Relaxed structures: RhCu5

In RhCu5, a fraction x of the Rh atoms was replaced by Pt. Every composition used one cell of 12 atoms with 2 of these sites, and the atoms and the lattice relaxed.

RhCu5 (P2/m), relaxed in r2SCAN (our DFT code):
{"group": "P2/m", "cell": {"a": 3.687, "b": 3.612, "c": 5.669, "beta": 108.94}, "sites": [["Cu", "1e", 0.5, 0.5, 0], ["Cu", "2m", 0.3305, 0, 0.661], ["Cu", "2n", 0.1695, 0.5, 0.339], ["Rh", "1a", 0, 0, 0]]}

RhCu5 (P2/m), relaxed in PBEsol (our DFT code):
{"group": "P2/m", "cell": {"a": 3.669, "b": 3.598, "c": 5.651, "beta": 108.91}, "sites": [["Cu", "1e", 0.5, 0.5, 0], ["Cu", "2m", 0.3306, 0, 0.6612], ["Cu", "2n", 0.1694, 0.5, 0.3388], ["Rh", "1a", 0, 0, 0]]}

RhCu5 (P2/m), relaxed in N12 (VASP):
{"group": "P2/m", "cell": {"a": 3.708, "b": 3.631, "c": 5.661, "beta": 109.1}, "sites": [["Cu", "1e", 0.5, 0.5, 0], ["Cu", "2m", 0.3304, 0, 0.6615], ["Cu", "2n", 0.1698, 0.5, 0.3385], ["Rh", "1a", 0, 0, 0]]}

RhCu5 (P2/m), relaxed in r2SCAN+D3(BJ)-ATM (our DFT code):
{"group": "P2/m", "cell": {"a": 3.677, "b": 3.6, "c": 5.653, "beta": 108.94}, "sites": [["Cu", "1e", 0.5, 0.5, 0], ["Cu", "2m", 0.3304, 0, 0.6609], ["Cu", "2n", 0.1696, 0.5, 0.3392], ["Rh", "1a", 0, 0, 0]]}

RhCu5 (started in P2/m), relaxed in HSE06 (our DFT code):
{"group": "Cmmm", "cell": {"a": 3.749, "b": 10.716, "c": 3.671}, "sites": [["Cu", "2c", 0, 0.5, 0.5], ["Cu", "4i", 0, 0.3313, 0], ["Cu", "4j", 0, 0.1682, 0.5], ["Rh", "2a", 0, 0, 0]]}

RhCu5 (P2/m), relaxed in HISS (our DFT code):
{"group": "P2/m", "cell": {"a": 3.746, "b": 3.666, "c": 5.667, "beta": 109.28}, "sites": [["Cu", "1e", 0.5, 0.5, 0], ["Cu", "2m", 0.3315, 0, 0.663], ["Cu", "2n", 0.168, 0.5, 0.3362], ["Rh", "1a", 0, 0, 0]]}

RhCu5 (P2/m), relaxed in LDA (SIESTA):
{"group": "P2/m", "cell": {"a": 3.627, "b": 3.567, "c": 5.563, "beta": 109.01}, "sites": [["Cu", "1e", 0.5, 0.5, 0], ["Cu", "2m", 0.3302, 0, 0.6603], ["Cu", "2n", 0.1698, 0.5, 0.3396], ["Rh", "1a", 0, 0, 0]]}

PtRhCu10 (C2/m), relaxed in PBEsol (our DFT code):
{"group": "C2/m", "cell": {"a": 7.374, "b": 7.282, "c": 5.625, "beta": 109.22}, "sites": [["Cu", "4e", 0.25, 0.25, 0], ["Cu", "4i", 0.1636, 0.5, 0.6596], ["Cu", "4i", 0.1664, 0, 0.6604], ["Cu", "8j", 0.0849, 0.251, 0.3396], ["Pt", "2a", 0, 0, 0], ["Rh", "2b", 0, 0.5, 0]]}

PtRhCu10 (C2/m), relaxed in N12 (VASP):
{"group": "C2/m", "cell": {"a": 7.432, "b": 7.334, "c": 5.651, "beta": 109.3}, "sites": [["Cu", "4e", 0.25, 0.25, 0], ["Cu", "4i", 0.1638, 0.5, 0.6597], ["Cu", "4i", 0.1664, 0, 0.661], ["Cu", "8j", 0.0847, 0.2509, 0.339], ["Pt", "2a", 0, 0, 0], ["Rh", "2b", 0, 0.5, 0]]}

PtRhCu10 (C2/m), relaxed in r2SCAN+D3(BJ)-ATM (our DFT code):
{"group": "C2/m", "cell": {"a": 7.396, "b": 7.302, "c": 5.616, "beta": 109.33}, "sites": [["Cu", "4e", 0.25, 0.25, 0], ["Cu", "4i", 0.1634, 0.5, 0.6591], ["Cu", "4i", 0.1663, 0, 0.66], ["Cu", "8j", 0.085, 0.251, 0.34], ["Pt", "2a", 0, 0, 0], ["Rh", "2b", 0, 0.5, 0]]}

PtRhCu10 (C2/m), relaxed in HSE06 (our DFT code):
{"group": "C2/m", "cell": {"a": 7.527, "b": 7.387, "c": 5.68, "beta": 109.49}, "sites": [["Cu", "4e", 0.25, 0.25, 0], ["Cu", "4i", 0.1639, 0.5, 0.6607], ["Cu", "4i", 0.1668, 0, 0.6624], ["Cu", "8j", 0.0844, 0.2509, 0.3375], ["Pt", "2a", 0, 0, 0], ["Rh", "2b", 0, 0.5, 0]]}

PtRhCu10 (C2/m), relaxed in HISS (our DFT code):
{"group": "C2/m", "cell": {"a": 7.521, "b": 7.391, "c": 5.662, "beta": 109.55}, "sites": [["Cu", "4e", 0.25, 0.25, 0], ["Cu", "4i", 0.1639, 0.5, 0.6604], ["Cu", "4i", 0.1667, 0, 0.6624], ["Cu", "8j", 0.0843, 0.2509, 0.3371], ["Pt", "2a", 0, 0, 0], ["Rh", "2b", 0, 0.5, 0]]}

PtRhCu10 (C2/m), relaxed in LDA (SIESTA):
{"group": "C2/m", "cell": {"a": 7.284, "b": 7.197, "c": 5.556, "beta": 109.18}, "sites": [["Cu", "4e", 0.25, 0.25, 0], ["Cu", "4i", 0.1634, 0.5, 0.6588], ["Cu", "4i", 0.1661, 0, 0.6593], ["Cu", "8j", 0.0851, 0.251, 0.3404], ["Pt", "2a", 0, 0, 0], ["Rh", "2b", 0, 0.5, 0]]}

PtCu5 (P2/m), relaxed in r2SCAN (our DFT code):
{"group": "P2/m", "cell": {"a": 3.696, "b": 3.659, "c": 5.702, "beta": 108.89}, "sites": [["Cu", "1e", 0.5, 0.5, 0], ["Cu", "2m", 0.3294, 0, 0.6588], ["Cu", "2n", 0.1704, 0.5, 0.3406], ["Pt", "1a", 0, 0, 0]]}

PtCu5 (P2/m), relaxed in PBEsol (our DFT code):
{"group": "P2/m", "cell": {"a": 3.68, "b": 3.645, "c": 5.674, "beta": 108.9}, "sites": [["Cu", "1e", 0.5, 0.5, 0], ["Cu", "2m", 0.3296, 0, 0.659], ["Cu", "2n", 0.1702, 0.5, 0.3404], ["Pt", "1a", 0, 0, 0]]}

PtCu5 (P2/m), relaxed in N12 (VASP):
{"group": "P2/m", "cell": {"a": 3.699, "b": 3.667, "c": 5.713, "beta": 108.88}, "sites": [["Cu", "1e", 0.5, 0.5, 0], ["Cu", "2m", 0.3299, 0, 0.6592], ["Cu", "2n", 0.1693, 0.5, 0.3397], ["Pt", "1a", 0, 0, 0]]}

PtCu5 (P2/m), relaxed in HSE06 (our DFT code):
{"group": "P2/m", "cell": {"a": 3.743, "b": 3.711, "c": 5.732, "beta": 109.04}, "sites": [["Cu", "1e", 0.5, 0.5, 0], ["Cu", "2m", 0.33, 0, 0.6601], ["Cu", "2n", 0.1686, 0.5, 0.3377], ["Pt", "1a", 0, 0, 0]]}
